Crystal record: Y6Pd2LiZn3 (I4mm)

This crystal was modelled from Y3PdAg2 (P4/mmm) by replacing 25% of the Ag by Li in an ordered pattern, then replacing Ag by Zn.

The DFT code relaxed the cell in r2SCAN, with the DFT code's soft PAW datasets, plane waves to 500 eV, Gaussian smearing of 0.1 eV. A copy was also relaxed with the hybrid HSE06, PBEsol and the machine-learned potential MACE-MPA-0.

Computing times, on virtual CPUs of a shared AMD EPYC server
Method | k-points | One run
r2SCAN | 7×7×7 | 2.4 min on 1 CPU
PBEsol | 7×7×7 | 71 s on 1 CPU
r2SCAN+SOC | 7×7×7 | 3.5 min on 2 CPUs
HSE06 | 7×7×7 | 96 s on 16 CPUs
MACE-MPA-0 | n/a | under 1 s on 1 CPU
One run is the wall time to compute the 12-atom cell from scratch, at fixed geometry with those k-points, plus any analysis of its bands, orbitals and charges, which differs between methods.

HSE06 tends to make a metal's bands too wide and its moments too large, so a GGA is often nearer to measurement. The density of states is a broadened average over interpolated bands, and can be 20% or more from the value at the Fermi level itself.

The crystal is tetragonal (I4mm). Its primitive cell in fractional coordinates:
a, b, c = 5.035, 5.035, 11.229 Å; α, β, γ = 102.96°, 102.96°, 90°
Y 0.997 0.997 0.9939
Y 0.497 0.497 0.9939
Y 0.1714 0.1714 0.3428
Y 0.6714 0.6714 0.3428
Y 0.3312 0.3312 0.6624
Y 0.8312 0.8312 0.6624
Pd 0.2467 0.7467 0.4935
Pd 0.7536 0.2536 0.5073
Li 0.0837 0.5837 0.1675
Zn 0.5827 0.0827 0.1654
Zn 0.4162 0.9162 0.8323
Zn 0.9179 0.4179 0.8357

Property | r2SCAN | HSE06 | PBEsol | MACE-MPA-0
Formation energy (eV/atom) | −0.507 | −0.546 | −0.467 | −0.479
Volume per atom (Å³) | 22.50 | 22.81 | 21.71 | 22.79
Bulk modulus (GPa) | n/a | n/a | 68 | 58
Density of states within 0.4 eV of E_F (states/eV per atom) | 0.66 | 0.57 | 0.75 | n/a
Shear modulus (GPa) | n/a | n/a | 35 | 31
Debye temperature from elasticity (K) | n/a | n/a | 286 | 269
Highest phonon at Γ (cm⁻¹) | 341 | n/a | 338 | 292

It has no band gap in r2SCAN, and the states at the Fermi level are mainly Y d. It has none in HSE06 either.

At 0 K, r2SCAN finds no imaginary vibration at the zone centre.